Relaxed structures: B2PSb

Hydrostatic pressure was applied to B2PSb. The atoms and the lattice relaxed at each pressure.

B2PSb (R3m), relaxed in OFR2 (VASP):
{"group": "R3m", "cell": {"a": 3.471, "c": 17.085}, "sites": [["B", "3a", 0, 0, 0.0083], ["B", "3a", 0, 0, 0.4904], ["P", "3a", 0, 0, 0.3771], ["Sb", "3a", 0, 0, 0.8743]]}

B2PSb (R3m), at 4 GPa, relaxed in r2SCAN (VASP):
{"group": "R3m", "cell": {"a": 3.434, "c": 16.922}, "sites": [["B", "3a", 0, 0, 0.5099], ["B", "3a", 0, 0, 0.9915], ["P", "3a", 0, 0, 0.6229], ["Sb", "3a", 0, 0, 0.1256]]}

B2PSb (R3m), at 4 GPa, relaxed in PBEsol (VASP):
{"group": "R3m", "cell": {"a": 3.42, "c": 16.871}, "sites": [["B", "3a", 0, 0, 0.0087], ["B", "3a", 0, 0, 0.4899], ["P", "3a", 0, 0, 0.3768], ["Sb", "3a", 0, 0, 0.8747]]}

B2PSb (R3m), at 4 GPa, relaxed in OFR2 (VASP):
{"group": "R3m", "cell": {"a": 3.435, "c": 16.926}, "sites": [["B", "3a", 0, 0, 0.5098], ["B", "3a", 0, 0, 0.9916], ["P", "3a", 0, 0, 0.6231], ["Sb", "3a", 0, 0, 0.1255]]}

B2PSb (R3m), at 8 GPa, relaxed in r2SCAN (VASP):
{"group": "R3m", "cell": {"a": 3.403, "c": 16.785}, "sites": [["B", "3a", 0, 0, 0.0086], ["B", "3a", 0, 0, 0.4899], ["P", "3a", 0, 0, 0.3769], ["Sb", "3a", 0, 0, 0.8746]]}

B2PSb (R3m), at 8 GPa, relaxed in PBEsol (VASP):
{"group": "R3m", "cell": {"a": 3.39, "c": 16.734}, "sites": [["B", "3a", 0, 0, 0.0088], ["B", "3a", 0, 0, 0.4897], ["P", "3a", 0, 0, 0.3766], ["Sb", "3a", 0, 0, 0.8749]]}

B2PSb (R3m), at 8 GPa, relaxed in OFR2 (VASP):
{"group": "R3m", "cell": {"a": 3.403, "c": 16.786}, "sites": [["B", "3a", 0, 0, 0.51], ["B", "3a", 0, 0, 0.9915], ["P", "3a", 0, 0, 0.6233], ["Sb", "3a", 0, 0, 0.1253]]}

B2PSb (R3m), at 12 GPa, relaxed in r2SCAN (VASP):
{"group": "R3m", "cell": {"a": 3.375, "c": 16.661}, "sites": [["B", "3a", 0, 0, 0.5102], ["B", "3a", 0, 0, 0.9913], ["P", "3a", 0, 0, 0.6232], ["Sb", "3a", 0, 0, 0.1252]]}

B2PSb (R3m), at 12 GPa, relaxed in PBEsol (VASP):
{"group": "R3m", "cell": {"a": 3.362, "c": 16.612}, "sites": [["B", "3a", 0, 0, 0.5104], ["B", "3a", 0, 0, 0.9911], ["P", "3a", 0, 0, 0.6236], ["Sb", "3a", 0, 0, 0.1249]]}

B2PSb (R3m), at 12 GPa, relaxed in OFR2 (VASP):
{"group": "R3m", "cell": {"a": 3.374, "c": 16.66}, "sites": [["B", "3a", 0, 0, 0.0086], ["B", "3a", 0, 0, 0.4899], ["P", "3a", 0, 0, 0.3766], ["Sb", "3a", 0, 0, 0.8749]]}
